Crystal record: Co2CSe (Pmn21)

The starting structure is that of FeP (Pnma), with P replaced by equal parts of C and Se and Fe replaced by Co in one ordered arrangement.

How was it computed?
Quantum ESPRESSO relaxed the cell in PBE, with GBRV 1.5 ultrasoft PBE pseudopotentials, cutoffs of 40 Ry for the orbitals and 320 Ry for the density, and Gaussian smearing of 0.1 eV. A copy was also relaxed with the machine-learned potential MACE-MPA-0.

Computing times, on virtual CPUs of a shared server
Method | k-points | One run
PBE (Quantum ESPRESSO) | 13×6×7 | 83 s on 8 CPUs
SCAN (GPAW) | 13×6×7 | not given
MACE-MPA-0 | n/a | under 1 s on 1 CPU
One run is the wall time to compute the 8-atom cell from scratch, at fixed geometry with those k-points, plus any analysis of its bands, orbitals and charges, which differs between methods.

The density of states is a broadened average over interpolated bands, and can be 20% or more from the value at the Fermi level itself. The properties listed below are for a state with no moment on Co. The formation energy's elemental references include diamond-cubic C.

Where are the atoms?
{"space_group": "Pmn21 (No. 31)", "abc_angstrom": [2.77, 6.456, 5.364], "angles": [90, 90, 90], "sites": [["C", "2a", 0, 0.5641, 0.1115], ["Co", "2a", 0, 0.5898, 0.7692], ["Co", "2a", 0, 0.2281, 0.6343], ["Se", "2a", 0, 0.882, 0.485]]}

What does the calculation predict?
Formation energy (eV/atom): PBE gives 0.176, MACE-MPA-0 gives 0.195
Volume per atom (Å³): PBE gives 11.99, MACE-MPA-0 gives 11.87
Bulk modulus (GPa): MACE-MPA-0 gives 113
Density of states at E_F (states/eV per atom): PBE gives 0.68

It has no band gap in PBE, and the states at the Fermi level are mainly Co d.

What is known of its stability?
At 0 K, MACE-MPA-0 finds no imaginary vibration in a supercell of 32 atoms. In PBE it is unstable against its elements.